Relaxed structures: Zr2Co3Si5

One point defect at a time was put into Zr2Co3Si5: Co-on-Si antisite (site 2 of 3); Si-on-Co antisite (5-fold site). The perfect cell has 40 atoms. Its lattice was held, and the atoms relaxed.

A neutral Co-on-Si antisite (site 2 of 3) in Zr2Co3Si5 (C2/c), 40-atom cell, spin-polarized, relaxed in r2SCAN:
40
Lattice="4.6652 -5.3245 2.7317 4.6652 5.3245 -2.7317 -4.6652 5.3245 8.195" pbc="T T T"
Si 4.663 2.856 -1.368
Co 4.666 5.293 -1.35
Si 7.86 1.066 0.008
Zr 2.496 1.427 0.024
Co 5.731 1.463 0.014
Si 3.143 4.215 -0.007
Si 4.654 -0.005 1.375
Si -0.013 2.406 1.434
Si 4.653 2.857 1.359
Co 4.648 5.187 1.359
Si 3.248 6.453 2.602
Zr 2.492 -1.432 2.726
Zr 6.819 1.419 2.717
Co 3.567 1.477 2.713
Co 5.668 -1.465 2.783
Zr 2.174 3.907 2.75
Co 1.082 6.789 2.755
Si 1.41 1.111 2.862
Si 4.648 0.071 4.087
Co 0.005 2.474 4.095
Si 4.669 2.846 4.098
Si 0.01 5.294 4.091
Co 4.665 5.316 4.082
Co 3.6 -1.398 5.416
Zr -2.154 3.894 5.445
Co -1.052 6.777 5.445
Zr 2.175 6.774 5.437
Si 1.484 -1.086 5.46
Zr 2.508 1.444 5.48
Co 1.088 3.925 5.498
Si 3.202 4.267 5.466
Si 0.012 2.426 6.761
Si 4.678 2.878 6.837
Si 0.016 5.371 6.837
Si 1.476 1.083 8.189
Co -1.022 3.858 8.155
Zr 2.152 3.882 8.198
Si -3.163 4.245 8.202
Co 0.014 -0.005 9.567
Si -0.003 2.454 9.566

A neutral Co-on-Si antisite (site 2 of 3) in Zr2Co3Si5 (C2/c), 40-atom cell, spin-polarized, relaxed in PBEsol:
40
Lattice="4.6394 -5.3239 2.72 4.6394 5.3239 -2.72 -4.6394 5.3238 8.1596" pbc="T T T"
Si 4.629 2.865 -1.352
Co 4.634 5.262 -1.322
Si 7.812 1.051 0.003
Zr 2.468 1.428 0.034
Co 5.694 1.467 0.033
Si 3.065 4.205 0.006
Si 4.622 2.881 1.343
Co 4.613 5.17 1.347
Si 4.623 -0.03 1.375
Si -0.017 2.316 1.519
Si 3.209 6.431 2.56
Zr 2.476 -1.45 2.701
Zr 6.788 1.43 2.687
Co 3.553 1.501 2.679
Zr 2.137 3.885 2.784
Co 1.074 6.819 2.757
Co 5.559 -1.479 2.875
Si 1.433 1.081 2.893
Co 4.646 5.302 4.042
Si 4.627 0.169 4.066
Co 0.003 2.399 4.072
Si 4.647 2.871 4.071
Si 0.014 5.281 4.066
Co 3.637 -1.353 5.293
Si 1.517 -1.077 5.42
Zr -2.108 3.883 5.369
Si 3.171 4.286 5.447
Co -1.038 6.787 5.407
Zr 2.173 6.787 5.4
Zr 2.488 1.47 5.485
Co 1.057 3.964 5.515
Si 0.018 2.379 6.654
Si 4.658 2.908 6.813
Si 0.015 5.421 6.808
Co -0.975 3.846 8.064
Si 1.471 1.079 8.158
Zr 2.133 3.87 8.172
Si -3.114 4.247 8.164
Co 0.02 -0.009 9.534
Si -0.004 2.455 9.531

A neutral Si-on-Co antisite (5-fold site) in Zr2Co3Si5 (C2/c), 40-atom cell, spin-polarized, relaxed in r2SCAN:
40
Lattice="4.6652 -5.3245 2.7317 4.6652 5.3245 -2.7317 -4.6652 5.3245 8.195" pbc="T T T"
Si 4.591 2.969 -1.43
Si 8.055 1.065 0.002
Si 5.818 1.422 0
Zr 2.494 1.461 -0.001
Si 3.168 4.262 0.021
Si 4.586 -0.089 1.443
Co 0.047 -0.034 1.391
Si 0.041 2.467 1.433
Si 4.582 2.961 1.446
Co 4.667 5.314 1.379
Co 5.718 -1.483 2.745
Zr 6.767 1.436 2.689
Co 3.641 1.452 2.718
Si 3.159 6.4 2.732
Co 1.031 6.772 2.726
Zr 2.47 -1.482 2.754
Si 1.511 1.077 2.756
Zr 2.112 3.893 2.761
Si 4.652 -0.024 4.11
Si -0.015 2.428 4.102
Si 4.666 2.882 4.105
Si -0.014 5.329 4.1
Zr -2.171 3.85 5.436
Co 1.047 3.856 5.447
Si 3.18 4.256 5.445
Co 3.612 -1.465 5.482
Si 1.5 -1.063 5.487
Zr 2.522 1.451 5.471
Co -1.035 6.82 5.48
Zr 2.11 6.766 5.506
Si -0.084 5.259 6.733
Co 0.001 0.011 6.823
Si -0.011 2.436 6.808
Si 4.673 2.886 6.811
Si 1.513 1.078 8.17
Co -1.033 3.873 8.175
Zr 2.123 3.967 8.175
Si -3.145 4.248 8.169
Co 0.047 -0.015 9.526
Si 0.044 2.472 9.506

A neutral Si-on-Co antisite (5-fold site) in Zr2Co3Si5 (C2/c), 40-atom cell, spin-polarized, relaxed in PBEsol:
40
Lattice="4.6394 -5.3239 2.72 4.6394 5.3239 -2.72 -4.6394 5.3238 8.1596" pbc="T T T"
Si 4.56 2.982 -1.413
Si 8.014 1.032 0
Si 5.789 1.425 -0.001
Zr 2.475 1.473 -0.001
Si 3.132 4.282 0.026
Si 4.551 -0.081 1.419
Co 0.049 -0.035 1.406
Si 0.044 2.446 1.422
Si 4.558 2.976 1.433
Co 4.64 5.317 1.382
Zr 2.453 -1.494 2.739
Co 5.667 -1.476 2.729
Zr 6.741 1.449 2.672
Co 3.638 1.457 2.705
Zr 2.105 3.88 2.748
Si 3.124 6.382 2.722
Co 1.011 6.778 2.714
Si 1.518 1.061 2.75
Si 4.626 -0.02 4.094
Si -0.016 2.41 4.087
Si 4.642 2.901 4.085
Si -0.014 5.331 4.081
Zr 2.508 1.467 5.447
Zr -2.162 3.838 5.417
Co 1.023 3.857 5.426
Si 3.147 4.272 5.419
Co 3.607 -1.47 5.457
Si 1.508 -1.043 5.463
Co -1.016 6.823 5.457
Zr 2.103 6.773 5.489
Si -0.093 5.263 6.718
Co -0.001 0.01 6.784
Si -0.012 2.415 6.778
Si 4.646 2.904 6.782
Si 1.519 1.059 8.129
Co -1.024 3.858 8.141
Zr 2.116 3.948 8.14
Si -3.125 4.27 8.135
Co 0.051 -0.018 9.465
Si 0.046 2.448 9.466
